Crystal record: BaCo4O7 (P63/m)

BaCo4O7 was modelled from BaFe4O7 (P63/m) by replacing Fe by Co.

Method
Our DFT code relaxed the cell in r2SCAN, with our DFT code's soft PAW datasets, plane waves to 500 eV, Gaussian smearing of 0.1 eV. A copy was also relaxed with PBEsol (our DFT code).

Computing times, on virtual CPUs of a shared AMD EPYC server
Method | k-points | One run
r2SCAN (our DFT code) | 8×8×3 | 2.4 min on 2 CPUs
r2SCAN (VASP) | 8×8×3 | not given
PBEsol (our DFT code) | 8×8×3 | 2.8 min on 1 CPU
HSE06 (VASP) | 4×4×1 | not given
One run is the wall time to compute the 24-atom cell from scratch, at fixed geometry with those k-points, plus any analysis of its bands, orbitals and charges, which differs between methods.

r2SCAN tends to overstate a metal's moments. r2SCAN often misses the gap of magnetic compounds like this one. Bulk BaCo4O7 was computed with parallel spins. At its relaxed geometry under PBEsol, the lower of two antiparallel starts ends about 130 meV per magnetic atom lower, so the moment, gap and stability given are not the ground state's. That test may not hold for r2SCAN, which finds much larger moments.

Properties
Property | r2SCAN | PBEsol
Formation energy (eV/atom) | −1.585 | n/a
Spin moment per atom (μB) | 0.67 | 0.43
Volume per atom (Å³) | 12.03 | n/a

It has no band gap in r2SCAN, and the states at the Fermi level are mainly Co d. The hybrid HSE12s in our DFT code has no result, as its electronic state failed the program's own checks. The hybrid HSE06 in our DFT code has no result, as its electronic state failed the program's own checks.

Stability
At 0 K, PBEsol finds no imaginary vibration at the zone centre, though the machine-learned potential SevenNet-0 finds it unstable, with imaginary vibration at the zone centre (down to 67i cm⁻¹).

Structure
data_BaCo4O7
_symmetry_space_group_name_H-M 'P63/m'
_symmetry_Int_Tables_number 176
_cell_length_a 4.939
_cell_length_b 4.939
_cell_length_c 13.662
_cell_angle_alpha 90
_cell_angle_beta 90
_cell_angle_gamma 120
loop_
_atom_site_label
_atom_site_fract_x
_atom_site_fract_y
_atom_site_fract_z
O1 0 0 0.25
O2 0.0049 0.3635 0.0764
Co1 0 0 0.1129
Co2 0.6667 0.3333 0.0019
Ba1 0.3333 0.6667 0.25